Relaxed structures: Sb2SeTe2

In Sb2SeTe2, one Se atom in 6 (3-fold site) was replaced by P, S or As. All runs used one cell of 30 atoms, in which the atoms and the lattice relaxed.

Sb2SeTe2 (P-1), relaxed in rVV10:
{"group": "P-1", "cell": {"a": 4.307, "b": 11.245, "c": 11.383, "alpha": 116.35, "beta": 100.84, "gamma": 90.09}, "sites": [["Sb", "2i", 0.0623, 0.805, 0.1251], ["Sb", "2i", 0.2707, 0.2064, 0.5415], ["Sb", "2i", 0.4057, 0.8091, 0.8123], ["Se", "1a", 0, 0, 0], ["Se", "2i", 0.4754, 0.6513, 0.9522], ["Te", "2i", 0.1314, 0.6244, 0.2633], ["Te", "2i", 0.1906, 0.3657, 0.3797], ["Te", "2i", 0.334, 0.9999, 0.6674]]}

Sb2SeTe2 (P-1), relaxed in r2SCAN+D3(BJ)-ATM:
{"group": "P-1", "cell": {"a": 4.202, "b": 11.107, "c": 11.363, "alpha": 115.58, "beta": 90.15, "gamma": 100.84}, "sites": [["Sb", "2i", 0.0635, 0.1284, 0.8123], ["Sb", "2i", 0.2699, 0.5382, 0.1995], ["Sb", "2i", 0.4061, 0.8144, 0.8153], ["Se", "1a", 0, 0, 0], ["Se", "2i", 0.477, 0.9568, 0.6644], ["Te", "2i", 0.1327, 0.2675, 0.6365], ["Te", "2i", 0.1891, 0.3746, 0.3549], ["Te", "2i", 0.3334, 0.6662, 0.9996]]}

Sb2SeTe2 (P-1), relaxed in HSE06+D3(BJ):
{"group": "P-1", "cell": {"a": 4.132, "b": 10.891, "c": 10.898, "alpha": 116.01, "beta": 100.83, "gamma": 90.14}, "sites": [["Sb", "2i", 0.063, 0.8059, 0.1263], ["Sb", "2i", 0.2703, 0.2055, 0.5404], ["Sb", "2i", 0.4057, 0.8103, 0.8131], ["Se", "1a", 0, 0, 0], ["Se", "2i", 0.4757, 0.6504, 0.9537], ["Te", "2i", 0.1306, 0.6231, 0.2623], ["Te", "2i", 0.1913, 0.3673, 0.3798], ["Te", "2i", 0.3329, 0.9983, 0.6658]]}

P substituting for Se (3-fold site) in Sb2SeTe2 (P-1), 1 in 6, relaxed in r2SCAN+D3(BJ):
30
Lattice="0.0154 -8.3212 0.0212 10.8319 -2.1001 -0.0724 5.9416 2.0452 10.1284" pbc="T T T"
Te 7.235 -8.333 -0.027
Sb 11.913 -4.165 1.773
Sb 11.837 -8.331 1.949
Sb 4.851 -8.314 1.993
Sb 8.582 -6.369 2
Sb 4.874 -4.17 1.966
Sb 8.575 -1.989 1.984
P 9.668 -8.326 3.389
Se 9.683 -4.146 3.419
Te 2.318 -4.136 3.625
Te 2.299 0.002 3.62
Te 6.166 -6.248 3.697
Te 6.14 -2.06 3.68
Te 14.469 -8.39 6.439
Te 10.63 -6.31 6.36
Te 14.47 -4.231 6.442
Te 10.639 -2.137 6.365
Se 7.123 -4.209 6.666
Se 7.122 -0.056 6.661
Sb 11.917 -4.192 8.125
Sb 11.955 -0.083 8.066
Sb 8.296 -6.296 8.15
Sb 4.846 -4.194 8.232
Sb 8.262 -2.125 8.18
Sb 15.667 -2.146 8.201
Te 13.16 -2.123 10.034
Te 9.561 -4.202 10.089
Se 5.959 -2.105 10.1
Te 9.55 -0.039 10.101
Se 5.94 2.031 10.127

P substituting for Se (3-fold site) in Sb2SeTe2 (P-1), 1 in 6, relaxed in rVV10:
30
Lattice="0.0209 -8.548 0.0114 11.1065 -2.1641 -0.0584 6.1051 2.1091 10.0608" pbc="T T T"
Sb 12.215 -4.29 1.82
Sb 12.135 -8.566 1.985
Sb 4.979 -8.549 2.039
Sb 8.806 -6.549 2.044
Sb 5.006 -4.291 2.026
Sb 8.791 -2.047 2.037
P 9.918 -8.558 3.452
Se 9.915 -4.265 3.495
Te 2.377 -4.257 3.675
Te 2.359 -0.004 3.674
Te 6.322 -6.428 3.77
Te 6.293 -2.125 3.76
Te 10.917 -6.484 6.229
Te 10.922 -2.185 6.238
Te 14.855 -8.606 6.316
Te 14.849 -4.335 6.316
Se 7.336 -4.311 6.529
Se 7.331 -0.048 6.526
Sb 12.231 -4.302 8.009
Sb 12.268 -0.081 7.968
Sb 8.52 -6.461 8.051
Sb 4.99 -4.294 8.121
Sb 8.482 -2.18 8.074
Sb 4.976 -0.03 8.163
Te 13.534 -6.454 10.028
Te 9.825 -4.311 10.018
Se 6.122 -2.15 10.027
Te 13.508 -2.18 9.965
Te 9.804 -0.033 10.042
Se 6.102 2.093 10.046

P substituting for Se (3-fold site) in Sb2SeTe2 (P-1), 1 in 6, relaxed in r2SCAN+D3(BJ)-ATM:
30
Lattice="0.0144 -8.3294 0.026 10.8476 -2.1009 -0.0773 5.9452 2.0422 10.1708" pbc="T T T"
Te 7.244 -8.34 -0.025
Sb 1.084 -2.065 1.848
Sb 11.854 -8.336 1.948
Sb 4.858 -8.321 1.997
Sb 8.595 -6.374 2.001
Sb 4.881 -4.173 1.966
Sb 8.589 -1.989 1.983
P 9.685 -8.331 3.388
Se 9.703 -4.147 3.417
Te 2.322 -4.139 3.628
Te 2.304 0.004 3.621
Te 6.176 -6.253 3.699
Te 6.15 -2.06 3.68
Te 10.638 -6.321 6.402
Te 10.648 -2.145 6.407
Te 14.481 -8.403 6.48
Te 14.485 -4.241 6.479
Se 7.123 -4.22 6.712
Se 7.122 -0.061 6.704
Sb 11.966 -0.089 8.105
Sb 8.302 -6.308 8.194
Sb 11.928 -4.201 8.166
Sb 15.683 -2.152 8.236
Sb 8.268 -2.133 8.224
Sb 4.845 -4.204 8.276
Te 9.571 -4.211 10.132
Se 5.962 -2.112 10.145
Te 13.171 -2.129 10.074
Te 9.56 -0.044 10.142
Se 5.944 2.027 10.17

P substituting for Se (3-fold site) in Sb2SeTe2 (P-1), 1 in 6, relaxed in HSE06+D3(BJ):
30
Lattice="-0.0055 -8.2182 -0.0377 10.6303 -2.048 -0.1147 5.8098 2.1051 9.6627" pbc="T T T"
Sb 11.682 -4.104 1.688
Sb 11.587 -8.21 1.815
Sb 4.733 -8.207 1.89
Sb 8.402 -6.268 1.883
Sb 4.774 -4.111 1.901
Sb 8.416 -1.946 1.908
P 9.464 -8.227 3.284
Se 9.469 -4.121 3.323
Te 2.278 -4.103 3.539
Te 6.037 -6.18 3.588
Te 6.029 -2.039 3.601
Te 2.272 -0.016 3.563
Te 14.157 -8.157 5.941
Te 10.405 -6.108 5.876
Te 10.397 -1.978 5.879
Te 14.153 -4.045 5.977
Se 6.978 -4.049 6.18
Se 6.985 0.051 6.2
Sb 11.654 -4.023 7.638
Sb 11.695 0.029 7.596
Sb 8.102 -6.107 7.657
Sb 8.078 -1.994 7.687
Sb 4.727 -4.058 7.786
Sb 4.724 0.043 7.838
Te 12.902 -6.118 9.534
Te 12.909 -2.003 9.529
Se 5.811 -6.113 9.617
Te 9.335 -4.054 9.582
Se 5.819 -1.999 9.623
Te 9.342 0.052 9.617

S substituting for Se (3-fold site) in Sb2SeTe2 (P-1), 1 in 6, relaxed in r2SCAN+D3(BJ):
30
Lattice="0.0056 -8.381 -0.0099 10.8717 -2.1025 -0.0991 5.9514 2.1024 10.0989" pbc="T T T"
Te 7.242 -8.384 -0.072
Se 10.872 -6.297 -0.097
Te 3.634 -6.285 -0.028
Te 7.26 -4.2 -0.05
Te 3.633 -2.099 -0.019
Sb 11.946 -8.389 1.76
Sb 8.577 -6.315 1.829
Sb 11.984 -4.204 1.807
Sb 8.573 -2.074 1.829
Sb 4.875 -8.383 2.014
Sb 4.882 -4.196 1.991
S 9.72 -8.391 3.148
Se 9.703 -4.198 3.345
Te 2.323 -4.203 3.604
Te 2.318 0.001 3.617
Te 6.197 -6.296 3.658
Te 6.202 -2.092 3.66
Te 10.645 -6.292 6.333
Te 10.631 -2.081 6.341
Te 14.492 -8.376 6.392
Te 14.491 -4.187 6.386
Se 7.136 -4.188 6.664
Se 7.134 0.013 6.665
Sb 11.944 -4.184 7.993
Sb 11.937 0.002 8.017
Sb 15.712 -6.285 8.128
Sb 15.707 -2.091 8.111
Sb 8.27 -6.278 8.159
Sb 8.277 -2.091 8.181
Se 5.956 -6.274 10.081

S substituting for Se (3-fold site) in Sb2SeTe2 (P-1), 1 in 6, relaxed in rVV10:
30
Lattice="0.0063 -8.5974 -0.0081 11.1522 -2.1575 -0.0842 6.1173 2.1542 9.9929" pbc="T T T"
Te 7.441 -8.6 -0.061
Se 11.151 -6.458 -0.089
Te 3.719 -6.446 -0.023
Te 7.461 -4.31 -0.03
Te 3.72 -2.154 -0.016
Sb 12.245 -8.606 1.823
Sb 8.801 -6.481 1.884
Sb 12.29 -4.31 1.851
Sb 8.8 -2.127 1.888
Sb 5.014 -4.304 2.045
Sb 5.006 -8.597 2.053
S 9.973 -8.609 3.233
Se 9.947 -4.305 3.428
Te 6.352 -6.46 3.73
Te 2.392 -4.308 3.657
Te 6.353 -2.144 3.73
Te 2.387 0.002 3.666
Te 14.872 -8.598 6.246
Te 10.935 -6.46 6.172
Te 14.87 -4.298 6.244
Te 10.924 -2.138 6.176
Se 7.341 -4.297 6.486
Se 7.337 0.008 6.49
Sb 12.252 -4.297 7.863
Sb 12.252 -0.001 7.876
Sb 8.495 -6.445 8.022
Sb 8.498 -2.148 8.034
Sb 4.981 -4.291 8.083
Sb 4.976 0.006 8.081
Se 6.123 -6.442 9.978

S substituting for Se (3-fold site) in Sb2SeTe2 (P-1), 1 in 6, relaxed in r2SCAN+D3(BJ)-ATM:
30
Lattice="0.0057 -8.3906 -0.0105 10.887 -2.1051 -0.1018 5.9578 2.1054 10.1469" pbc="T T T"
Te 7.252 -8.394 -0.073
Se 10.886 -6.304 -0.1
Te 7.27 -4.205 -0.05
Te 3.639 -6.292 -0.03
Te 3.639 -2.102 -0.022
Sb 11.964 -8.398 1.759
Sb 8.59 -6.324 1.825
Sb 12.002 -4.208 1.806
Sb 8.587 -2.078 1.827
Sb 4.882 -8.393 2.014
Sb 4.888 -4.202 1.992
S 9.736 -8.4 3.143
Se 9.72 -4.202 3.341
Te 2.326 -4.208 3.605
Te 2.322 0.001 3.619
Te 6.205 -6.304 3.657
Te 6.209 -2.095 3.66
Te 14.51 -8.385 6.434
Te 10.659 -6.297 6.38
Te 14.508 -4.19 6.43
Te 10.646 -2.084 6.388
Se 7.141 -4.192 6.711
Se 7.139 0.014 6.713
Sb 11.96 -4.188 8.041
Sb 11.952 0.003 8.063
Sb 8.281 -6.285 8.204
Sb 15.732 -6.291 8.168
Sb 8.287 -2.093 8.227
Sb 15.727 -2.092 8.156
Se 5.961 -6.281 10.13

S substituting for Se (3-fold site) in Sb2SeTe2 (P-1), 1 in 6, relaxed in HSE06+D3(BJ):
30
Lattice="0.0053 -8.2483 -0.0078 10.6895 -2.069 -0.077 5.8681 2.0671 9.6911" pbc="T T T"
Se 10.689 -6.195 -0.072
Se 10.688 -2.068 -0.076
Te 3.569 -6.186 -0.007
Te 7.141 -4.133 -0.045
Te 3.568 -2.067 -0.001
Sb 11.745 -8.256 1.755
Sb 8.428 -6.212 1.824
Sb 11.775 -4.136 1.79
Sb 8.426 -2.035 1.827
Sb 4.792 -8.248 1.985
Sb 4.802 -4.127 1.974
S 9.534 -8.258 3.156
Se 9.514 -4.132 3.347
Te 6.088 -6.196 3.638
Te 2.289 -4.136 3.569
Te 6.091 -2.056 3.64
Te 2.282 0.002 3.578
Te 14.264 -8.246 6.049
Te 10.48 -6.199 5.972
Te 14.263 -4.124 6.043
Te 10.468 -2.046 5.973
Se 7.056 -4.122 6.278
Se 7.057 0.008 6.28
Sb 11.759 -4.12 7.622
Sb 11.756 -0.003 7.649
Sb 8.157 -6.183 7.783
Sb 8.157 -2.061 7.795
Sb 4.781 0.006 7.841
Sb 4.785 -4.119 7.852
Te 12.99 -6.182 9.623

As substituting for Se (3-fold site) in Sb2SeTe2 (P-1), 1 in 6, relaxed in r2SCAN+D3(BJ):
30
Lattice="0.0174 -8.3356 0.0263 10.8558 -2.1065 -0.0663 5.9582 2.0426 10.1187" pbc="T T T"
Sb 1.094 -2.062 1.792
Sb 11.9 -8.35 1.974
Sb 4.869 -8.329 1.977
Sb 8.577 -6.339 2.016
Sb 4.867 -4.181 1.97
Sb 8.564 -2.037 2.007
Se 9.687 -4.156 3.418
As 9.683 -8.337 3.542
Te 2.34 -4.139 3.612
Te 2.32 -0.009 3.597
Te 6.17 -6.25 3.694
Te 6.141 -2.074 3.679
Te 14.51 -8.413 6.44
Te 10.655 -6.329 6.353
Te 10.673 -2.156 6.364
Te 14.514 -4.245 6.451
Se 7.144 -4.222 6.66
Se 7.142 -0.061 6.651
Sb 11.995 -0.085 8.039
Sb 8.31 -6.317 8.148
Sb 11.957 -4.214 8.127
Sb 4.863 -4.203 8.224
Sb 15.711 -2.158 8.216
Sb 8.278 -2.135 8.166
Te 13.192 -2.131 10.017
Te 13.222 -6.308 10.093
Te 9.585 -4.216 10.083
Se 5.982 -2.111 10.077
Te 9.572 -0.044 10.089
Se 5.966 2.02 10.112

As substituting for Se (3-fold site) in Sb2SeTe2 (P-1), 1 in 6, relaxed in rVV10:
30
Lattice="0.0198 -8.5486 0.0271 11.1556 -2.1628 -0.0511 6.1356 2.0922 10.0596" pbc="T T T"
Sb 1.133 -2.12 1.826
Sb 12.232 -8.57 2.018
Sb 5.005 -8.549 2.028
Sb 4.998 -4.299 2.026
Sb 8.818 -6.503 2.069
Sb 8.796 -2.108 2.07
Se 9.944 -4.265 3.502
As 9.955 -8.55 3.633
Te 2.41 -4.252 3.668
Te 2.392 -0.014 3.654
Te 6.337 -6.416 3.766
Te 6.305 -2.138 3.751
Te 10.958 -6.503 6.237
Te 10.978 -2.214 6.25
Te 14.924 -8.623 6.338
Te 14.923 -4.346 6.348
Se 7.365 -4.323 6.536
Se 7.361 -0.059 6.523
Sb 12.336 -0.088 7.946
Sb 12.301 -4.324 8.041
Sb 8.54 -6.481 8.065
Sb 5.018 -4.302 8.129
Sb 8.515 -2.195 8.072
Sb 5.011 -0.045 8.181
Te 13.607 -6.473 10.041
Te 9.868 -4.327 10.026
Se 6.159 -2.166 10.02
Te 13.571 -2.186 9.959
Te 9.844 -0.044 10.038
Se 6.147 2.069 10.043

As substituting for Se (3-fold site) in Sb2SeTe2 (P-1), 1 in 6, relaxed in r2SCAN+D3(BJ)-ATM:
30
Lattice="0.0168 -8.3452 0.0316 10.8707 -2.108 -0.0668 5.9652 2.0391 10.1629" pbc="T T T"
Sb 1.095 -2.062 1.795
Sb 11.917 -8.357 1.978
Sb 4.875 -8.337 1.985
Sb 8.589 -6.346 2.02
Sb 4.872 -4.184 1.974
Sb 8.577 -2.036 2.006
Se 9.704 -4.157 3.418
As 9.699 -8.344 3.544
Te 2.343 -4.142 3.617
Te 2.322 -0.005 3.6
Te 6.179 -6.254 3.699
Te 6.149 -2.074 3.681
Te 10.667 -6.344 6.4
Te 10.686 -2.166 6.409
Te 14.528 -8.43 6.488
Te 14.533 -4.258 6.495
Se 7.15 -4.234 6.708
Se 7.148 -0.069 6.697
Sb 12.011 -0.093 8.084
Sb 8.321 -6.332 8.193
Sb 11.971 -4.225 8.171
Sb 8.289 -2.145 8.213
Sb 4.866 -4.214 8.27
Sb 15.73 -2.167 8.259
Te 13.236 -6.32 10.142
Te 9.599 -4.227 10.129
Se 5.989 -2.118 10.125
Te 13.206 -2.139 10.061
Te 9.585 -0.049 10.133
Se 5.972 2.015 10.159

As substituting for Se (3-fold site) in Sb2SeTe2 (P-1), 1 in 6, relaxed in HSE06+D3(BJ):
30
Lattice="-0.0096 -8.2381 -0.0378 10.6493 -2.0477 -0.102 5.8338 2.1141 9.6614" pbc="T T T"
Sb 11.709 -4.107 1.656
Sb 11.63 -8.224 1.84
Sb 4.743 -8.228 1.876
Sb 8.388 -6.232 1.884
Sb 4.761 -4.123 1.906
Sb 8.413 -1.985 1.936
Se 9.473 -4.125 3.32
As 9.464 -8.242 3.441
Te 2.282 -4.102 3.528
Te 2.288 -0.021 3.541
Te 6.034 -6.189 3.584
Te 6.021 -2.055 3.6
Te 14.196 -8.17 5.944
Te 10.442 -6.095 5.892
Te 10.441 -1.989 5.893
Te 14.187 -4.045 5.992
Se 7.005 -4.059 6.174
Se 7.017 0.053 6.197
Sb 11.736 0.05 7.577
Sb 8.118 -6.116 7.661
Sb 11.711 -4.032 7.681
Sb 8.104 -1.995 7.683
Sb 4.748 -4.064 7.77
Sb 4.751 0.046 7.843
Te 12.945 -6.13 9.535
Te 12.939 -1.988 9.53
Se 5.83 -6.128 9.607
Te 9.361 -4.065 9.582
Se 5.84 -1.995 9.612
Te 9.375 0.055 9.609
